Relaxed structures: CdMnTe2

A uniaxial stress strained CdMnTe2 along [010]. Positive strain is tensile. Indices refer to the conventional cell of the ordered crystal (Cm). On the cubic axes of the simpler crystal in which Mn and Cd aren't told apart, [010] is of the type <110>. The atoms and the rest of the lattice relaxed, so that the only stress is the imposed one.

CdMnTe2 (Cm), +1.2% uniaxial strain along [010], spin-polarized, relaxed in PBEsol (VASP):
{"group": "Cm", "cell": {"a": 7.649, "b": 4.572, "c": 7.688, "beta": 108.85}, "sites": [["Cd", "2a", 0.0027, 0, 0.0042], ["Mn", "2a", 0.4997, 0, 0.4937], ["Te", "2a", 0.1176, 0.5, 0.8613], ["Te", "2a", 0.1301, 0, 0.3909]]}

CdMnTe2 (Cm), +2.4% uniaxial strain along [010], spin-polarized, relaxed in PBEsol (VASP):
{"group": "Cm", "cell": {"a": 7.605, "b": 4.626, "c": 7.641, "beta": 108.39}, "sites": [["Cd", "2a", 0.0033, 0, 0.0036], ["Mn", "2a", 0.0004, 0.5, 0.4928], ["Te", "2a", 0.1168, 0.5, 0.8618], ["Te", "2a", 0.1295, 0, 0.3919]]}

CdMnTe2 (Cm), +3.6% uniaxial strain along [010], spin-polarized, relaxed in PBEsol (VASP):
{"group": "Cm", "cell": {"a": 7.559, "b": 4.68, "c": 7.592, "beta": 107.89}, "sites": [["Cd", "2a", 0.0037, 0, 0.003], ["Mn", "2a", 0.0014, 0.5, 0.4919], ["Te", "2a", 0.1159, 0.5, 0.8624], ["Te", "2a", 0.129, 0, 0.3928]]}

CdMnTe2 (Cm), +3.6% uniaxial strain along [010], other dimensions held, spin-polarized, relaxed in PBEsol (VASP):
{"group": "Cm", "cell": {"a": 7.693, "b": 4.68, "c": 7.733, "beta": 109.27}, "sites": [["Cd", "2a", 0.004, 0, 0.0025], ["Mn", "2a", 0.0006, 0.5, 0.4932], ["Te", "2a", 0.117, 0.5, 0.8629], ["Te", "2a", 0.1284, 0, 0.3915]]}
